Relaxed structures: Mo5Si3

A uniaxial stress strained Mo5Si3 along [110]. Positive strain is tensile. The atoms and the rest of the lattice relaxed, so that the only stress is the imposed one.

Mo5Si3 (I4/mcm), relaxed in r2SCAN (VASP):
{"group": "I4/mcm", "cell": {"a": 9.65, "c": 4.896}, "sites": [["Mo", "4b", 0, 0.5, 0.25], ["Mo", "16k", 0.077, 0.2239, 0], ["Si", "4a", 0, 0, 0.25], ["Si", "8h", 0.1672, 0.3328, 0.5]]}

Mo5Si3 (I4/mcm), -0.75% uniaxial strain along [110], relaxed in r2SCAN (VASP):
{"group": "Fmmm", "cell": {"a": 4.905, "b": 13.545, "c": 13.677}, "sites": [["Mo", "8g", 0.25, 0, 0], ["Mo", "16m", 0, 0.0995, 0.3235], ["Mo", "16m", 0, 0.1766, 0.0997], ["Si", "8f", 0.25, 0.25, 0.25], ["Si", "8h", 0, 0.1674, 0.5], ["Si", "8i", 0, 0, 0.167]]}

Mo5Si3 (I4/mcm), -0.75% uniaxial strain along [110], relaxed in PBEsol (GPAW):
{"group": "Fmmm", "cell": {"a": 4.878, "b": 13.493, "c": 13.625}, "sites": [["Mo", "8g", 0.2499, 0, 0], ["Mo", "16m", 0, 0.0994, 0.324], ["Mo", "16m", 0, 0.1762, 0.0995], ["Si", "8f", 0.25, 0.25, 0.25], ["Si", "8h", 0, 0.1676, 0.5], ["Si", "8i", 0, 0, 0.1674]]}

Mo5Si3 (I4/mcm), +0.75% uniaxial strain along [110], relaxed in r2SCAN (VASP):
{"group": "Fmmm", "cell": {"a": 4.886, "b": 13.618, "c": 13.75}, "sites": [["Mo", "8g", 0.25, 0, 0.5], ["Mo", "16m", 0, 0.0994, 0.1765], ["Mo", "16m", 0, 0.1766, 0.4005], ["Si", "8f", 0.25, 0.25, 0.25], ["Si", "8h", 0, 0.1674, 0], ["Si", "8i", 0, 0, 0.333]]}

Mo5Si3 (I4/mcm), +0.75% uniaxial strain along [110], relaxed in PBEsol (GPAW):
{"group": "Fmmm", "cell": {"a": 4.859, "b": 13.565, "c": 13.697}, "sites": [["Mo", "8g", 0.2499, 0, 0.5], ["Mo", "16m", 0, 0.0992, 0.176], ["Mo", "16m", 0, 0.1762, 0.4007], ["Si", "8f", 0.25, 0.25, 0.25], ["Si", "8h", 0, 0.1676, 0], ["Si", "8i", 0, 0, 0.3326]]}

Mo5Si3 (I4/mcm), +1.5% uniaxial strain along [110], relaxed in r2SCAN (VASP):
{"group": "Fmmm", "cell": {"a": 4.877, "b": 13.59, "c": 13.852}, "sites": [["Mo", "8g", 0.25, 0, 0], ["Mo", "16m", 0, 0.0992, 0.1765], ["Mo", "16m", 0, 0.1767, 0.4004], ["Si", "8f", 0.25, 0.25, 0.25], ["Si", "8h", 0, 0.1676, 0], ["Si", "8i", 0, 0, 0.3331]]}

Mo5Si3 (I4/mcm), +1.5% uniaxial strain along [110], relaxed in PBEsol (GPAW):
{"group": "Fmmm", "cell": {"a": 4.85, "b": 13.537, "c": 13.799}, "sites": [["Mo", "8g", 0.2498, 0, 0.5], ["Mo", "16m", 0, 0.0991, 0.176], ["Mo", "16m", 0, 0.1763, 0.4007], ["Si", "8f", 0.25, 0.25, 0.25], ["Si", "8h", 0, 0.1678, 0], ["Si", "8i", 0, 0, 0.3327]]}

Mo5Si3 (I4/mcm), +1.5% uniaxial strain along [110], other dimensions held, relaxed in r2SCAN (VASP):
{"group": "Fmmm", "cell": {"a": 4.896, "b": 13.647, "c": 13.852}, "sites": [["Mo", "8g", 0.25, 0, 0], ["Mo", "16m", 0, 0.0992, 0.1765], ["Mo", "16m", 0, 0.1767, 0.4005], ["Si", "8f", 0.25, 0.25, 0.25], ["Si", "8h", 0, 0.1675, 0], ["Si", "8i", 0, 0, 0.3331]]}

Mo5Si3 (I4/mcm), +1.5% uniaxial strain along [110], other dimensions held, relaxed in PBEsol (GPAW):
{"group": "Fmmm", "cell": {"a": 4.868, "b": 13.595, "c": 13.799}, "sites": [["Mo", "8g", 0.2499, 0, 0.5], ["Mo", "16m", 0, 0.0991, 0.176], ["Mo", "16m", 0, 0.1762, 0.4007], ["Si", "8f", 0.25, 0.25, 0.25], ["Si", "8h", 0, 0.1677, 0], ["Si", "8i", 0, 0, 0.3327]]}
